Relaxed structures: Fe2CoPd

In Fe2CoPd, every Pd atom was replaced by Cu or Pt. Each began in the structure of Fe2CoPd, and the atoms and the lattice relaxed within its symmetry.

Fe2CoCu (P2/m), held on the lattice of Fe2CoPd, spin-polarized, relaxed in PBE (VASP):
{"group": "P2/m", "cell": {"a": 4.517, "b": 2.626, "c": 4.544, "beta": 109.59}, "sites": [["Co", "1a", 0, 0, 0], ["Cu", "1f", 0, 0.5, 0.5], ["Fe", "1e", 0.5, 0.5, 0], ["Fe", "1g", 0.5, 0, 0.5]]}
